Relaxed structures: SnSSe

Biaxial strain was applied to SnSSe in the (001) plane. Positive strain is tensile. Indices refer to the conventional cell of the ordered crystal (Cm). The atoms and the rest of the lattice relaxed, so that the only stress is the imposed one.

SnSSe (Cm), -2% biaxial strain in the (001) plane, relaxed in r2SCAN+D3(BJ) (VASP):
{"group": "Cm", "cell": {"a": 13.519, "b": 3.67, "c": 9.049, "beta": 105.32}, "sites": [["S", "2a", 0.3072, 0.5, 0.8567], ["S", "2a", 0.3578, 0.5, 0.4812], ["S", "2a", 0.4723, 0, 0.1863], ["Se", "2a", 0.0333, 0.5, 0.8047], ["Se", "2a", 0.1295, 0, 0.5278], ["Se", "2a", 0.2025, 0, 0.1407], ["Sn", "2a", 0.1665, 0.5, 0.3336], ["Sn", "2a", 0.3321, 0, 0.6677], ["Sn", "2a", 0.4988, 0.5, 0.0015]]}

SnSSe (Cm), -2% biaxial strain in the (001) plane, relaxed in PBE+D3(BJ) (VASP):
{"group": "Cm", "cell": {"a": 13.213, "b": 3.682, "c": 8.937, "beta": 103.52}, "sites": [["S", "2a", 0.3038, 0.5, 0.8601], ["S", "2a", 0.3612, 0.5, 0.4769], ["S", "2a", 0.469, 0, 0.1914], ["Se", "2a", 0.0367, 0.5, 0.8015], ["Se", "2a", 0.1262, 0, 0.5318], ["Se", "2a", 0.2057, 0, 0.1353], ["Sn", "2a", 0.1668, 0.5, 0.333], ["Sn", "2a", 0.3324, 0, 0.6672], ["Sn", "2a", 0.4981, 0.5, 0.0027]]}

SnSSe (Cm), -1% biaxial strain in the (001) plane, relaxed in r2SCAN+D3(BJ) (VASP):
{"group": "Cm", "cell": {"a": 13.657, "b": 3.707, "c": 9.002, "beta": 105.53}, "sites": [["S", "2a", 0.3086, 0.5, 0.8575], ["S", "2a", 0.3565, 0.5, 0.4806], ["S", "2a", 0.4737, 0, 0.1868], ["Se", "2a", 0.0318, 0.5, 0.8038], ["Se", "2a", 0.131, 0, 0.5286], ["Se", "2a", 0.2011, 0, 0.14], ["Sn", "2a", 0.1664, 0.5, 0.3335], ["Sn", "2a", 0.3321, 0, 0.6677], ["Sn", "2a", 0.4988, 0.5, 0.0014]]}

SnSSe (Cm), -1% biaxial strain in the (001) plane, relaxed in PBE+D3(BJ) (VASP):
{"group": "Cm", "cell": {"a": 13.348, "b": 3.719, "c": 8.887, "beta": 103.74}, "sites": [["S", "2a", 0.3051, 0.5, 0.8606], ["S", "2a", 0.36, 0.5, 0.4766], ["S", "2a", 0.4703, 0, 0.1918], ["Se", "2a", 0.0354, 0.5, 0.8009], ["Se", "2a", 0.1276, 0, 0.5324], ["Se", "2a", 0.2044, 0, 0.1349], ["Sn", "2a", 0.1668, 0.5, 0.333], ["Sn", "2a", 0.3324, 0, 0.6672], ["Sn", "2a", 0.4981, 0.5, 0.0026]]}

SnSSe (Cm), +1% biaxial strain in the (001) plane, relaxed in r2SCAN+D3(BJ) (VASP):
{"group": "Cm", "cell": {"a": 13.933, "b": 3.782, "c": 8.895, "beta": 105.88}, "sites": [["S", "2a", 0.3116, 0.5, 0.8599], ["S", "2a", 0.3536, 0.5, 0.4787], ["S", "2a", 0.4767, 0, 0.1887], ["Se", "2a", 0.0286, 0.5, 0.8012], ["Se", "2a", 0.1342, 0, 0.5311], ["Se", "2a", 0.1979, 0, 0.1379], ["Sn", "2a", 0.1664, 0.5, 0.3335], ["Sn", "2a", 0.3321, 0, 0.6678], ["Sn", "2a", 0.4989, 0.5, 0.0012]]}

SnSSe (Cm), +1% biaxial strain in the (001) plane, relaxed in PBE+D3(BJ) (VASP):
{"group": "Cm", "cell": {"a": 13.617, "b": 3.794, "c": 8.774, "beta": 104.09}, "sites": [["S", "2a", 0.3079, 0.5, 0.8626], ["S", "2a", 0.3573, 0.5, 0.4751], ["S", "2a", 0.4732, 0, 0.1932], ["Se", "2a", 0.0324, 0.5, 0.7986], ["Se", "2a", 0.1306, 0, 0.5346], ["Se", "2a", 0.2014, 0, 0.1332], ["Sn", "2a", 0.1667, 0.5, 0.333], ["Sn", "2a", 0.3323, 0, 0.6673], ["Sn", "2a", 0.4982, 0.5, 0.0023]]}

SnSSe (Cm), +2% biaxial strain in the (001) plane, relaxed in r2SCAN+D3(BJ) (VASP):
{"group": "Cm", "cell": {"a": 14.07, "b": 3.82, "c": 8.828, "beta": 105.98}, "sites": [["S", "2a", 0.3132, 0.5, 0.8616], ["S", "2a", 0.352, 0.5, 0.4773], ["S", "2a", 0.4784, 0, 0.1901], ["Se", "2a", 0.0269, 0.5, 0.7993], ["Se", "2a", 0.136, 0, 0.533], ["Se", "2a", 0.1962, 0, 0.1362], ["Sn", "2a", 0.1663, 0.5, 0.3335], ["Sn", "2a", 0.3321, 0, 0.6678], ["Sn", "2a", 0.4989, 0.5, 0.0012]]}

SnSSe (Cm), +2% biaxial strain in the (001) plane, relaxed in PBE+D3(BJ) (VASP):
{"group": "Cm", "cell": {"a": 13.752, "b": 3.832, "c": 8.71, "beta": 104.23}, "sites": [["S", "2a", 0.3094, 0.5, 0.8641], ["S", "2a", 0.3558, 0.5, 0.474], ["S", "2a", 0.4747, 0, 0.1943], ["Se", "2a", 0.0308, 0.5, 0.797], ["Se", "2a", 0.1323, 0, 0.5361], ["Se", "2a", 0.1998, 0, 0.1319], ["Sn", "2a", 0.1667, 0.5, 0.333], ["Sn", "2a", 0.3323, 0, 0.6673], ["Sn", "2a", 0.4982, 0.5, 0.0022]]}

SnSSe (Cm), +2% biaxial strain in the (001) plane, other dimensions held, relaxed in r2SCAN+D3(BJ) (VASP):
{"group": "Cm", "cell": {"a": 14.071, "b": 3.82, "c": 8.966, "beta": 106.0}, "sites": [["S", "2a", 0.3131, 0.5, 0.8592], ["S", "2a", 0.352, 0.5, 0.48], ["S", "2a", 0.4782, 0, 0.1871], ["Se", "2a", 0.0272, 0.5, 0.8016], ["Se", "2a", 0.1355, 0, 0.5304], ["Se", "2a", 0.1966, 0, 0.1392], ["Sn", "2a", 0.1662, 0.5, 0.3337], ["Sn", "2a", 0.332, 0, 0.668], ["Sn", "2a", 0.4991, 0.5, 0.0008]]}

SnSSe (Cm), +2% biaxial strain in the (001) plane, other dimensions held, relaxed in PBE+D3(BJ) (VASP):
{"group": "Cm", "cell": {"a": 13.752, "b": 3.832, "c": 8.843, "beta": 104.2}, "sites": [["S", "2a", 0.3095, 0.5, 0.862], ["S", "2a", 0.3556, 0.5, 0.4765], ["S", "2a", 0.4746, 0, 0.1913], ["Se", "2a", 0.031, 0.5, 0.7989], ["Se", "2a", 0.1319, 0, 0.5339], ["Se", "2a", 0.2002, 0, 0.1348], ["Sn", "2a", 0.1665, 0.5, 0.3333], ["Sn", "2a", 0.3322, 0, 0.6676], ["Sn", "2a", 0.4986, 0.5, 0.0017]]}
